PrRhNiGe9 (C2/c)

The starting structure is that of BaRh2Si9 (C2/c), with Ba replaced by Pr, the Rh on one of its sites replaced by Ni, and Si replaced by Ge.

Method
VASP relaxed the atoms and the lattice in PBE, with PBE PAW potentials (Ni_pv, Ge_d, Rh_pv, Pr_3), a 520 eV cutoff, Gaussian smearing of 0.1 eV and 4×4×4 k-points along the computed cell's own vectors. The spins are collinear and spin–orbit coupling is left out, so no moment has an orbital part. An atom's moment is the part within a sphere round it, so the atoms' moments needn't add up to the cell's.

Computing times, on virtual CPUs of a shared Intel Xeon server
Method | k-points | Work | Runs | Total CPU time
PBE (VASP) | 4×4×4 | 1 cell of 24 atoms, relaxed | 4 | 13 h
A total includes any relaxation, mostly from another method's geometry, and further runs for band edges, spin states, other properties or references, whose cells and meshes can differ.

A machine-learned potential finds that the relaxed structure, once disturbed, distorts and gains about 11 meV per atom or more. The 4f electrons of Pr are frozen in the core, as in Pr³⁺, so no computed moment includes theirs. By Hund's rules the free ion has 3.2 μB, from spin and orbit together, and a crystal's field can lower that. The PBE formation energy is against the pure elements, each relaxed by the same method, and has no fitted corrections. In a test on known compounds, such values lay typically 0.05 eV per atom from measured enthalpies, and over 0.18 in one case of ten. It doesn't show whether the crystal is stable against other compounds.

Results
Property | Method and value
Net spin moment of the 24-atom cell, without the 4f electrons of Pr | PBE gives 0.00 μB
Formation energy | PBE gives −0.138 eV/atom
Volume | PBE gives 19.72 Å³ per atom

In PBE the state given has no atom with a moment of 0.1 μB or more, and no gap or one of under 0.1 eV. Its spins started with sizes of 1.5 μB on Ni. The crystal was first relaxed from a start with parallel spins, and one other pattern of signs was then tried at that geometry. That ended with much the same moments as the first. An order that wasn't tried may lie lower. The relaxation kept the symmetry of the atoms and their starting spins. Any distortions of under 0.02 Å were then averaged out.

Structure
The crystal is monoclinic (C2/c). Its 24-atom cell in POSCAR format:
PrRhNiGe9
1.0
3.1846 -11.4951 0.0062
3.1846 11.4951 0.0062
-0.0193 0 6.4639
Ni Ge Rh Pr
2 18 2 2
Direct
0.5649 0.4351 0.25
0.4351 0.5649 0.75
0.8347 0.1578 0.4692
0.8422 0.1653 0.0308
0.1653 0.8422 0.5308
0.1578 0.8347 0.9692
0.4401 0.131 0.2432
0.869 0.5599 0.2568
0.5599 0.869 0.7568
0.131 0.4401 0.7432
0.1774 0.0915 0.3956
0.9085 0.8226 0.1044
0.8226 0.9085 0.6044
0.0915 0.1774 0.8956
0.5884 0.6806 0.096
0.3194 0.4116 0.404
0.4116 0.3194 0.904
0.6806 0.5884 0.596
0.7476 0.2524 0.25
0.2524 0.7476 0.75
0.9276 0.0724 0.25
0.0724 0.9276 0.75
0.3336 0.6664 0.25
0.6664 0.3336 0.75

Spin moments in μB, without the 4f electrons of Pr, in the same order of atoms:
PBE: 0.00 0.00 0.00 0.00 0.00 0.00 0.00 0.00 0.00 0.00 0.00 0.00 0.00 0.00 0.00 0.00 0.00 0.00 0.00 0.00 0.00 0.00 0.00 0.00